Relaxed structures: W2Mo2S7Se

The amount of V in W2Mo2S7Se was varied, by putting it in place of one Mo atom (next to 3 S and 3 Se) in cells of 36 and 24 atoms. In each cell the atoms and the lattice relaxed.

V substituting for Mo (next to 3 S and 3 Se) in W2Mo2S7Se (P3m1), 16.7% V, spin-polarized, relaxed in PBE+D3(BJ) (GPAW):
{"group": "P31m", "cell": {"a": 5.485, "c": 24.196}, "sites": [["Mo", "1a", 0, 0, 0.624], ["Mo", "2b", "1/3", "2/3", 0.1312], ["Mo", "2b", "1/3", "2/3", 0.624], ["S", "1a", 0, 0, 0.3097], ["S", "1a", 0, 0, 0.4394], ["S", "1a", 0, 0, 0.8083], ["S", "1a", 0, 0, 0.938], ["S", "2b", "1/3", "2/3", 0.3096], ["S", "2b", "1/3", "2/3", 0.4394], ["S", "2b", "1/3", "2/3", 0.8083], ["S", "2b", "1/3", "2/3", 0.9382], ["S", "3c", 0, 0.6667, 0.6884], ["S", "3c", 0, "2/3", 0.5595], ["S", "3c", 0, 0.674, 0.1931], ["Se", "3c", 0, 0.6727, 0.0609], ["V", "1a", 0, 0, 0.1311], ["W", "3c", 0, 0.6666, 0.8732], ["W", "3c", 0, 0.6666, 0.3744]]}

V substituting for Mo (next to 3 S and 3 Se) in W2Mo2S7Se (P3m1), 25% V, spin-polarized, relaxed in PBE+D3(BJ) (GPAW):
24
Lattice="1.5823 -2.7407 0 -3.1647 0 0 0 0 -48.5006" pbc="T T T"
S 0 -1.827 -47.034
W -1.582 -0.914 -45.462
S 0 -1.827 -43.891
S -1.582 -0.914 -40.993
Mo 0 -1.827 -39.433
S -1.582 -0.914 -37.873
S 0 -1.827 -34.972
W -1.582 -0.914 -33.401
S 0 -1.827 -31.83
S -1.582 -0.914 -28.935
Mo 0 -1.827 -27.388
Se -1.582 -0.914 -25.662
S 0 -1.827 -22.693
W -1.582 -0.914 -21.121
S 0 -1.827 -19.549
S -1.582 -0.914 -16.645
Mo 0 -1.827 -15.086
S -1.582 -0.914 -13.525
S 0 -1.827 -10.627
W -1.582 -0.914 -9.056
S 0 -1.827 -7.486
S -1.582 -0.914 -4.628
V 0 -1.827 -3.195
Se -1.582 -0.914 -1.523
